Tetragonal PtRh3Co4 from first principles

This crystal was derived from IrRh3Co4 (P4mm; itself made from Co by substitution) by replacing Ir by Pt.

Method
PBEsol: plane-wave DFT (VASP), gave the structure
MACE-MPA-0: machine-learned potential, relaxed for itself
r2SCAN: meta-GGA DFT (VASP), at the PBEsol geometry

Computing times, on virtual CPUs of a shared Intel Xeon server
Method | k-points | One run
PBEsol (VASP) | 13×13×3 | not given
r2SCAN (VASP) | 13×13×3 | not given
MACE-MPA-0 | n/a | under 1 s on 1 CPU
PBEsol+DMFT (w2dynamics) | 16×16×4 | 21 min on 16 CPUs
One run is the wall time to compute the 8-atom cell from scratch, at fixed geometry with those k-points, plus any analysis of its bands, orbitals and charges, which differs between methods. DMFT's k-points and times are for primitive cells, which can have fewer atoms, and one run covers its bands and all the iterations of its loop.

The density of states is a broadened average over interpolated bands, and can be 20% or more from the value at the Fermi level itself. The spins were started parallel, and another order may lie lower.

Structure
data_PtRh3Co4
_symmetry_space_group_name_H-M 'P4mm'
_symmetry_Int_Tables_number 99
_cell_length_a 2.643
_cell_length_b 2.643
_cell_length_c 14.022
_cell_angle_alpha 90
_cell_angle_beta 90
_cell_angle_gamma 90
loop_
_atom_site_label
_atom_site_fract_x
_atom_site_fract_y
_atom_site_fract_z
Co1 0 0 0.7278
Co2 0.5 0.5 0.6182
Co3 0 0 0.5087
Co4 0.5 0.5 0.3981
Rh1 0 0 0.9885
Rh2 0.5 0.5 0.854
Rh3 0 0 0.274
Pt1 0.5 0.5 0.1307

Properties
Property | PBEsol | MACE-MPA-0 | r2SCAN
Formation energy (eV/atom) | 0.051 | 0.036 | n/a
Spin moment per atom (μB) | 0.90 | n/a | 1.08
Volume per atom (Å³) | 12.25 | 12.89 | n/a
Bulk modulus (GPa) | n/a | 232 | n/a
Density of states at E_F (states/eV per atom) | 1.37 | n/a | 1.18

It has no band gap in PBEsol, and the states at the Fermi level are mainly Co d and Rh d. Dynamical mean-field theory (PBEsol+DMFT in w2dynamics; U = 7.3 eV and J = 0.88 eV on Co d; U = 4.5 eV and J = 0.67 eV on Rh d) describes the paramagnet at 600 K. Such results depend on U and J. The paramagnet is a metal whose quasiparticles are damped, so its mass enhancement is rough. It has a mass enhancement of 2.5 and unscreened d moments of up to 1.0 μB.

Stability
At 0 K, MACE-MPA-0 finds no imaginary vibration at the zone centre. In PBEsol it is unstable against its elements.